Relaxed structures from a DFT study of Zr on Hf's site in HfO2 (P21/c); neutral

They can include metastable forms, forms that only their symmetry keeps from distorting, and reference structures, such as a clean host or a free molecule. Many lattices were held, and may come from another functional.

A supercell with the defect (23 Hf, 48 O and 1 Zr atoms), relaxed in r2SCAN:
72
Lattice="5.95 -5.1583 -5.2013 5.95 5.1583 -5.2013 9.3195 0 5.1823" pbc="T T T"
Zr 12.791 0.215 -8.895
O 11.21 1.339 -7.905
O 11.706 -1.344 -7.69
O 8.43 0.852 -6.987
O 13.527 0.857 -6.977
Hf 10.153 -0.215 -6.724
Hf 15.246 -0.216 -6.726
Hf 7.269 -2.789 -6.287
Hf 7.267 2.362 -6.284
O 8.991 -1.723 -6.022
O 14.078 -1.727 -6.027
O 8.987 3.433 -6.018
O 10.791 1.248 -5.314
O 15.882 1.251 -5.321
O 6.201 -1.249 -5.094
O 11.293 -1.248 -5.097
O 16.379 -1.249 -5.105
O 6.19 3.895 -5.104
O 8.006 -3.415 -4.394
O 8.001 1.727 -4.39
O 13.089 1.731 -4.391
Hf 9.73 -2.358 -4.127
Hf 14.811 -2.365 -4.134
Hf 9.728 2.788 -4.128
Hf 14.813 2.795 -4.133
Hf 6.838 0.214 -3.686
Hf 11.93 0.216 -3.69
Hf 17.018 0.216 -3.698
O 8.562 -0.85 -3.423
O 13.65 -0.853 -3.429
O 18.74 -0.851 -3.438
O 8.575 4.302 -3.416
O 10.359 -3.827 -2.719
O 5.269 1.323 -2.714
O 10.361 1.329 -2.718
O 15.449 1.33 -2.726
O 5.772 -1.328 -2.496
O 10.862 -1.328 -2.5
O 15.95 -1.329 -2.509
O 10.867 3.827 -2.5
O 12.66 -4.304 -1.799
O 2.479 0.853 -1.783
O 7.571 0.853 -1.793
O 12.662 0.854 -1.798
Hf 4.202 -0.216 -1.524
Hf 9.292 -0.215 -1.529
Hf 14.383 -0.215 -1.536
Hf 6.407 -2.792 -1.085
Hf 11.498 -2.793 -1.093
Hf 6.407 2.36 -1.087
Hf 11.496 2.363 -1.094
O 8.129 -1.723 -0.823
O 13.217 -1.722 -0.83
O 13.213 3.433 -0.831
O 15.013 -3.901 -0.14
O 4.839 1.249 -0.115
O 9.928 1.249 -0.122
O 15.019 1.246 -0.128
O 5.34 -1.249 0.102
O 10.43 -1.249 0.096
O 12.232 -3.432 0.799
O 7.14 1.725 0.807
O 12.228 1.724 0.8
Hf 13.951 -2.361 1.061
Hf 13.947 2.789 1.062
Hf 5.975 0.215 1.511
Hf 11.064 0.214 1.504
O 7.699 -0.852 1.772
O 12.787 -0.854 1.768
O 9.5 1.33 2.472
O 9.999 -1.33 2.691
Hf 8.428 -0.217 3.662

A supercell with the defect (47 Hf, 96 O and 1 Zr atoms), relaxed in r2SCAN:
144
Lattice="-4.2297 10.3166 -5.1886 -4.2297 -10.3166 -5.1886 -6.8102 0 10.3962" pbc="T T T"
Zr -7.569 0.215 -8.869
O -8.656 -1.344 -7.664
O -6.839 -4.306 -6.967
O -6.833 0.855 -6.949
Hf -10.209 -0.216 -6.696
Hf -8.004 -2.797 -6.262
Hf -8.004 2.366 -6.26
O -6.281 -1.728 -6.002
O -6.281 3.433 -6.001
O -4.484 -9.059 -5.31
O -4.478 -3.908 -5.298
O -9.569 1.248 -5.286
O -4.476 1.25 -5.295
O -4.479 6.404 -5.298
O -9.072 -1.25 -5.071
O -7.269 -3.432 -4.367
O -7.272 1.731 -4.363
O -7.272 6.884 -4.369
Hf -5.549 -7.52 -4.108
Hf -10.637 -2.364 -4.1
Hf -5.548 -2.365 -4.108
Hf -5.548 2.794 -4.107
Hf -5.553 7.947 -4.107
Hf -8.433 -4.944 -3.666
Hf -3.342 -4.943 -3.673
Hf -8.433 0.215 -3.665
Hf -3.343 0.216 -3.673
Hf -8.433 5.372 -3.666
Hf -3.342 5.372 -3.673
O -6.711 -6.01 -3.404
O -11.8 -0.851 -3.397
O -6.71 -0.851 -3.406
O -6.711 4.307 -3.405
O -4.919 -8.977 -2.689
O -9.998 -3.828 -2.693
O -4.909 -3.828 -2.7
O -9.999 1.33 -2.691
O -4.91 1.329 -2.7
O -4.909 6.481 -2.701
O -4.409 -6.485 -2.483
O -9.502 -1.33 -2.475
O -4.412 -1.33 -2.484
O -9.501 3.828 -2.477
O -4.412 3.827 -2.483
O -7.7 -4.308 -1.771
O -2.609 -4.306 -1.778
O -7.7 0.849 -1.769
O -12.791 0.851 -1.762
O -2.61 0.853 -1.78
O -7.7 6.01 -1.771
Hf -5.977 -5.374 -1.51
Hf -11.068 -0.215 -1.502
Hf -5.977 -0.215 -1.51
Hf -5.978 4.943 -1.511
Hf -8.861 -2.794 -1.07
Hf -3.775 -2.794 -1.077
Hf -8.862 2.363 -1.069
Hf -3.773 2.365 -1.075
Hf -8.862 7.523 -1.069
O -7.139 -6.888 -0.808
O -12.232 -1.726 -0.799
O -7.139 -1.729 -0.809
O -2.058 -1.725 -0.814
O -7.14 3.429 -0.809
O -2.053 3.435 -0.813
O -7.142 8.589 -0.805
O -10.427 -3.91 -0.097
O -5.34 -3.91 -0.102
O -10.429 1.25 -0.095
O -5.338 1.249 -0.103
O -10.428 6.408 -0.096
O -5.339 6.407 -0.102
O -9.93 -6.408 0.12
O -4.842 -6.408 0.115
O -9.931 -1.25 0.121
O -4.842 -1.249 0.114
O -9.927 3.911 0.12
O -4.842 3.909 0.114
O -8.13 -8.588 0.828
O -13.219 -3.43 0.832
O -8.13 -3.429 0.826
O -13.214 1.746 0.829
O -8.13 1.728 0.827
O -3.039 1.728 0.819
O -8.129 6.887 0.827
Hf -6.408 -7.524 1.088
Hf -11.491 -2.37 1.093
Hf -6.407 -2.364 1.087
Hf -11.489 2.8 1.093
Hf -6.408 2.793 1.087
Hf -9.29 -4.944 1.528
Hf -9.292 0.214 1.53
Hf -4.202 0.215 1.522
Hf -9.29 5.374 1.529
O -7.568 -6.008 1.788
O -12.643 -0.855 1.803
O -7.569 -0.85 1.789
O -2.481 -0.851 1.783
O -12.657 4.31 1.795
O -7.569 4.307 1.789
O -10.857 -3.83 2.501
O -5.768 -3.828 2.495
O -10.858 1.331 2.503
O -5.769 1.33 2.494
O -10.857 6.489 2.502
O -10.36 -6.487 2.717
O -10.353 -1.332 2.72
O -5.271 -1.33 2.712
O -10.359 3.83 2.719
O -5.271 3.828 2.712
O -10.361 8.987 2.716
O -8.558 -4.306 3.422
O -3.473 0.849 3.419
O -8.559 0.852 3.424
O -8.557 6.009 3.424
Hf -11.928 -5.372 3.691
Hf -6.835 -5.371 3.683
Hf -11.923 -0.217 3.696
Hf -6.837 -0.214 3.684
Hf -11.928 4.943 3.691
Hf -6.836 4.942 3.684
Hf -9.721 -7.946 4.121
Hf -9.72 -2.795 4.126
Hf -9.722 2.364 4.126
Hf -4.632 2.364 4.12
Hf -9.723 7.52 4.125
O -7.996 -6.883 4.384
O -7.999 -1.728 4.388
O -8 3.431 4.387
O -6.198 1.249 5.091
O -10.791 -6.406 5.314
O -10.791 -1.249 5.316
O -5.701 -1.249 5.309
O -10.791 3.907 5.316
O -10.803 9.053 5.304
O -8.988 -3.43 6.021
O -8.988 1.727 6.02
Hf -7.266 -2.364 6.282
Hf -7.267 2.794 6.281
Hf -5.063 0.215 6.717
O -8.431 -0.852 6.984
O -8.43 4.306 6.985
O -6.627 1.33 7.686
Hf -7.701 -0.217 8.876

A supercell with the defect (23 Hf, 48 O and 1 Zr atoms), relaxed in HSE06:
72
Lattice="5.9533 -5.1465 -5.1997 5.9533 5.1465 -5.1997 9.3196 0 5.1751" pbc="T T T"
Zr 12.799 0.214 -8.89
O 11.226 1.332 -7.907
O 11.705 -1.337 -7.688
O 8.444 0.865 -7.001
O 13.542 0.87 -6.995
Hf 10.155 -0.215 -6.725
Hf 15.25 -0.216 -6.729
Hf 7.274 -2.784 -6.283
Hf 7.272 2.357 -6.28
O 8.985 -1.704 -6.005
O 14.074 -1.708 -6.012
O 8.982 3.44 -6.002
O 10.803 1.248 -5.316
O 15.895 1.249 -5.325
O 6.196 -1.249 -5.09
O 11.288 -1.247 -5.096
O 16.376 -1.249 -5.106
O 6.186 3.886 -5.099
O 8.018 -3.426 -4.408
O 8.013 1.708 -4.404
O 13.103 1.711 -4.408
Hf 9.73 -2.354 -4.129
Hf 14.814 -2.36 -4.138
Hf 9.729 2.782 -4.13
Hf 14.816 2.788 -4.137
Hf 6.842 0.214 -3.684
Hf 11.935 0.215 -3.69
Hf 17.025 0.215 -3.7
O 8.555 -0.864 -3.408
O 13.645 -0.866 -3.417
O 18.735 -0.864 -3.427
O 8.566 4.277 -3.402
O 10.371 -3.821 -2.723
O 5.279 1.319 -2.716
O 10.372 1.324 -2.722
O 15.462 1.325 -2.731
O 5.766 -1.324 -2.494
O 10.856 -1.324 -2.501
O 15.946 -1.324 -2.511
O 10.861 3.82 -2.501
O 12.672 -4.28 -1.817
O 2.49 0.866 -1.799
O 7.583 0.866 -1.809
O 12.674 0.866 -1.816
Hf 4.202 -0.215 -1.526
Hf 9.293 -0.215 -1.533
Hf 14.384 -0.214 -1.542
Hf 6.411 -2.786 -1.085
Hf 11.502 -2.787 -1.095
Hf 6.41 2.355 -1.087
Hf 11.501 2.358 -1.096
O 8.121 -1.705 -0.811
O 13.211 -1.704 -0.82
O 13.207 3.44 -0.82
O 15.026 -3.891 -0.146
O 4.848 1.248 -0.119
O 9.939 1.248 -0.128
O 15.03 1.246 -0.135
O 5.333 -1.249 0.101
O 10.424 -1.248 0.094
O 12.244 -3.439 0.779
O 7.15 1.707 0.788
O 12.24 1.706 0.78
Hf 13.952 -2.356 1.054
Hf 13.949 2.783 1.054
Hf 5.978 0.214 1.509
Hf 11.068 0.213 1.5
O 7.69 -0.865 1.783
O 12.78 -0.867 1.777
O 9.509 1.325 2.465
O 9.992 -1.325 2.688
Hf 8.428 -0.216 3.655

A supercell with the defect (23 Hf, 48 O and 1 Zr atoms), relaxed in PBEsol:
72
Lattice="5.9388 -5.1564 -5.1834 5.9388 5.1564 -5.1834 9.2859 0 5.1461" pbc="T T T"
Zr 12.759 0.221 -8.866
O 11.182 1.34 -7.873
O 11.688 -1.345 -7.677
O 8.405 0.832 -6.947
O 13.486 0.836 -6.944
Hf 10.137 -0.221 -6.705
Hf 15.214 -0.222 -6.714
Hf 7.249 -2.794 -6.265
Hf 7.248 2.356 -6.261
O 8.981 -1.742 -6.02
O 14.054 -1.746 -6.032
O 8.978 3.412 -6.017
O 10.76 1.245 -5.292
O 15.836 1.247 -5.306
O 6.194 -1.246 -5.086
O 11.271 -1.245 -5.095
O 16.343 -1.247 -5.109
O 6.185 3.898 -5.094
O 7.977 -3.397 -4.364
O 7.973 1.746 -4.361
O 13.047 1.748 -4.37
Hf 9.711 -2.353 -4.12
Hf 14.778 -2.359 -4.133
Hf 9.709 2.793 -4.121
Hf 14.779 2.799 -4.132
Hf 6.817 0.22 -3.675
Hf 11.894 0.221 -3.686
Hf 16.967 0.221 -3.7
O 18.698 -0.832 -3.46
O 8.55 -0.832 -3.433
O 13.623 -0.834 -3.446
O 8.561 4.321 -3.428
O 10.326 -3.824 -2.709
O 5.251 1.326 -2.698
O 10.328 1.331 -2.709
O 15.402 1.332 -2.722
O 5.764 -1.331 -2.5
O 10.838 -1.331 -2.511
O 15.912 -1.331 -2.526
O 10.842 3.823 -2.511
O 12.615 -4.322 -1.789
O 2.465 0.833 -1.761
O 7.542 0.834 -1.776
O 12.617 0.834 -1.788
Hf 4.197 -0.221 -1.522
Hf 9.272 -0.221 -1.534
Hf 14.348 -0.22 -1.547
Hf 6.384 -2.797 -1.087
Hf 11.46 -2.798 -1.101
Hf 6.384 2.354 -1.089
Hf 11.459 2.357 -1.102
O 13.188 -1.741 -0.859
O 13.185 3.413 -0.859
O 8.115 -1.743 -0.846
O 14.963 -3.902 -0.148
O 4.819 1.246 -0.111
O 9.894 1.246 -0.125
O 14.97 1.244 -0.137
O 5.33 -1.247 0.086
O 10.405 -1.246 0.074
O 12.186 -3.412 0.797
O 7.109 1.744 0.811
O 12.182 1.743 0.798
Hf 13.915 -2.355 1.038
Hf 13.911 2.794 1.039
Hf 5.951 0.22 1.497
Hf 11.025 0.219 1.484
O 7.683 -0.833 1.737
O 12.756 -0.835 1.727
O 9.464 1.332 2.458
O 9.973 -1.332 2.658
Hf 8.405 -0.222 3.634
